Crystal record: NdAs2O4Cl (P4/mmm)

This crystal was modelled from NdBi2O4Cl (P4/mmm) by replacing Bi by As.

VASP relaxed the cell in PBEsol, with PBE PAW potentials (O, Cl, As, Nd), a 520 eV cutoff, Gaussian smearing of 0.1 eV. A copy was also relaxed with the machine-learned potential MACE-MPA-0 and r2SCAN (VASP).

Computing times, on virtual CPUs of a shared Intel Xeon server
Method | k-points | One run
PBEsol (VASP) | 9×9×4 | 5.9 min on 4 CPUs
r2SCAN (VASP) | 9×9×4 | 9 min on 16 CPUs
HSE06 (VASP) | 8×8×4 | 22 min on 16 CPUs
sX-LDA (VASP) | 5×5×2 | 18 min on 12 CPUs
MACE-MPA-0 | n/a | under 1 s on 1 CPU
One run is the wall time to compute the 8-atom cell from scratch, at fixed geometry with those k-points, plus any analysis of its bands, orbitals and charges, which differs between methods. HSE06 (VASP) takes its exact exchange from every second k-point along each axis.

A machine-learned potential finds that this structure, once disturbed, distorts and gains at least 255 meV per atom. PBEsol: Without U the 4f levels lie too near the Fermi level. r2SCAN: Without U the 4f levels lie too near the Fermi level. The density of states is a broadened average over interpolated bands, and can be 20% or more from the value at the Fermi level itself. The spins were started parallel, and another order may lie lower. A review of the runs doubts the density of states, as the average over energy may be far from the value at the Fermi level itself, and can even change the other way. A review of the runs doubts the density of states, as the average over energy may be centred away from the program's own Fermi level.

data_NdAs2O4Cl
_symmetry_space_group_name_H-M 'P4/mmm'
_symmetry_Int_Tables_number 123
_cell_length_a 3.664
_cell_length_b 3.664
_cell_length_c 8.351
_cell_angle_alpha 90
_cell_angle_beta 90
_cell_angle_gamma 90
loop_
_atom_site_label
_atom_site_fract_x
_atom_site_fract_y
_atom_site_fract_z
O1 0 0.5 0.1782
Cl1 0 0 0.5
Nd1 0 0 0
As1 0.5 0.5 0.2876

Property | Method and value
Band gap (eV) | PBEsol gives 0.00, r2SCAN gives 0.13
Formation energy (eV/atom) | PBEsol gives −1.778, MACE-MPA-0 gives −1.773, r2SCAN gives −1.829
Spin moment per atom (μB) | PBEsol gives 0.36, r2SCAN gives 0.37
Volume per atom (Å³) | PBEsol gives 14.01, MACE-MPA-0 gives 15.03, r2SCAN gives 14.52
Density of states at E_F (states/eV per atom) | PBEsol gives 0.75

It has no band gap in PBEsol, and the states at the Fermi level are mainly Nd f.

At 0 K, MACE-MPA-0 finds it unstable, with imaginary vibration at the zone centre (down to 251i cm⁻¹).